Relaxed structures: ZrTi4Nb3N8

Hydrostatic pressure was applied to ZrTi4Nb3N8. The atoms and the lattice relaxed at each pressure.

ZrTi4Nb3N8 (R3m), unstable to distortion according to a learned potential, relaxed in r2SCAN:
{"group": "R3m", "cell": {"a": 3.063, "c": 60.639}, "sites": [["N", "3a", 0, 0, 0.0647], ["N", "3a", 0, 0, 0.1866], ["N", "3a", 0, 0, 0.3151], ["N", "3a", 0, 0, 0.4369], ["N", "3a", 0, 0, 0.559], ["N", "3a", 0, 0, 0.6876], ["N", "3a", 0, 0, 0.8141], ["N", "3a", 0, 0, 0.9359], ["Nb", "3a", 0, 0, 0.1256], ["Nb", "3a", 0, 0, 0.2476], ["Nb", "3a", 0, 0, 0.3761], ["Ti", "3a", 0, 0, 0.0013], ["Ti", "3a", 0, 0, 0.4997], ["Ti", "3a", 0, 0, 0.7506], ["Ti", "3a", 0, 0, 0.8736], ["Zr", "3a", 0, 0, 0.6255]]}

ZrTi4Nb3N8 (R3m), at 5 GPa, relaxed in r2SCAN:
{"group": "R3m", "cell": {"a": 3.047, "c": 60.317}, "sites": [["N", "3a", 0, 0, 0.0648], ["N", "3a", 0, 0, 0.1865], ["N", "3a", 0, 0, 0.3152], ["N", "3a", 0, 0, 0.4368], ["N", "3a", 0, 0, 0.559], ["N", "3a", 0, 0, 0.6876], ["N", "3a", 0, 0, 0.8141], ["N", "3a", 0, 0, 0.9359], ["Nb", "3a", 0, 0, 0.1256], ["Nb", "3a", 0, 0, 0.2476], ["Nb", "3a", 0, 0, 0.3762], ["Ti", "3a", 0, 0, 0.0013], ["Ti", "3a", 0, 0, 0.4998], ["Ti", "3a", 0, 0, 0.7506], ["Ti", "3a", 0, 0, 0.8735], ["Zr", "3a", 0, 0, 0.6255]]}

ZrTi4Nb3N8 (R3m), at 5 GPa, relaxed in LDA:
{"group": "R3m", "cell": {"a": 3.009, "c": 59.44}, "sites": [["N", "3a", 0, 0, 0.0642], ["N", "3a", 0, 0, 0.186], ["N", "3a", 0, 0, 0.3123], ["N", "3a", 0, 0, 0.441], ["N", "3a", 0, 0, 0.5631], ["N", "3a", 0, 0, 0.6847], ["N", "3a", 0, 0, 0.8135], ["N", "3a", 0, 0, 0.9352], ["Nb", "3a", 0, 0, 0.6238], ["Nb", "3a", 0, 0, 0.7525], ["Nb", "3a", 0, 0, 0.8745], ["Ti", "3a", 0, 0, 0.1267], ["Ti", "3a", 0, 0, 0.2493], ["Ti", "3a", 0, 0, 0.5001], ["Ti", "3a", 0, 0, 0.9986], ["Zr", "3a", 0, 0, 0.3745]]}

ZrTi4Nb3N8 (R3m), at 10 GPa, relaxed in r2SCAN:
{"group": "R3m", "cell": {"a": 3.031, "c": 60.026}, "sites": [["N", "3a", 0, 0, 0.0641], ["N", "3a", 0, 0, 0.1859], ["N", "3a", 0, 0, 0.3124], ["N", "3a", 0, 0, 0.4411], ["N", "3a", 0, 0, 0.5632], ["N", "3a", 0, 0, 0.6848], ["N", "3a", 0, 0, 0.8135], ["N", "3a", 0, 0, 0.9352], ["Nb", "3a", 0, 0, 0.6238], ["Nb", "3a", 0, 0, 0.7524], ["Nb", "3a", 0, 0, 0.8744], ["Ti", "3a", 0, 0, 0.1265], ["Ti", "3a", 0, 0, 0.2493], ["Ti", "3a", 0, 0, 0.5002], ["Ti", "3a", 0, 0, 0.9987], ["Zr", "3a", 0, 0, 0.3745]]}

ZrTi4Nb3N8 (R3m), at 20 GPa, relaxed in r2SCAN:
{"group": "R3m", "cell": {"a": 3.002, "c": 59.514}, "sites": [["N", "3a", 0, 0, 0.0649], ["N", "3a", 0, 0, 0.1865], ["N", "3a", 0, 0, 0.3153], ["N", "3a", 0, 0, 0.4368], ["N", "3a", 0, 0, 0.5588], ["N", "3a", 0, 0, 0.6875], ["N", "3a", 0, 0, 0.8142], ["N", "3a", 0, 0, 0.9359], ["Nb", "3a", 0, 0, 0.1256], ["Nb", "3a", 0, 0, 0.2475], ["Nb", "3a", 0, 0, 0.3762], ["Ti", "3a", 0, 0, 0.0013], ["Ti", "3a", 0, 0, 0.4998], ["Ti", "3a", 0, 0, 0.7507], ["Ti", "3a", 0, 0, 0.8734], ["Zr", "3a", 0, 0, 0.6255]]}

ZrTi4Nb3N8 (R3m), at 20 GPa, relaxed in LDA:
{"group": "R3m", "cell": {"a": 2.968, "c": 58.686}, "sites": [["N", "3a", 0, 0, 0.0649], ["N", "3a", 0, 0, 0.1865], ["N", "3a", 0, 0, 0.3154], ["N", "3a", 0, 0, 0.4369], ["N", "3a", 0, 0, 0.5588], ["N", "3a", 0, 0, 0.6877], ["N", "3a", 0, 0, 0.8141], ["N", "3a", 0, 0, 0.9357], ["Nb", "3a", 0, 0, 0.1255], ["Nb", "3a", 0, 0, 0.2475], ["Nb", "3a", 0, 0, 0.3762], ["Ti", "3a", 0, 0, 0.0014], ["Ti", "3a", 0, 0, 0.5], ["Ti", "3a", 0, 0, 0.7508], ["Ti", "3a", 0, 0, 0.8732], ["Zr", "3a", 0, 0, 0.6256]]}
